Relaxed structures: SrCaTi2O6

In SrCaTi2O6, every Ti atom was replaced by Sn or Hf. Each began in the structure of SrCaTi2O6, and the atoms and the lattice relaxed within its symmetry.

SrCaHf2O6 (I-42m), held on the lattice of SrCaTi2O6, relaxed in PBE:
{"group": "I-42m", "cell": {"a": 5.474, "c": 7.882}, "sites": [["Ca", "2b", 0, 0, 0.5], ["Hf", "4d", 0, 0.5, 0.25], ["O", "4c", 0, 0.5, 0], ["O", "8i", 0.1749, 0.1749, 0.7368], ["Sr", "2a", 0, 0, 0]]}
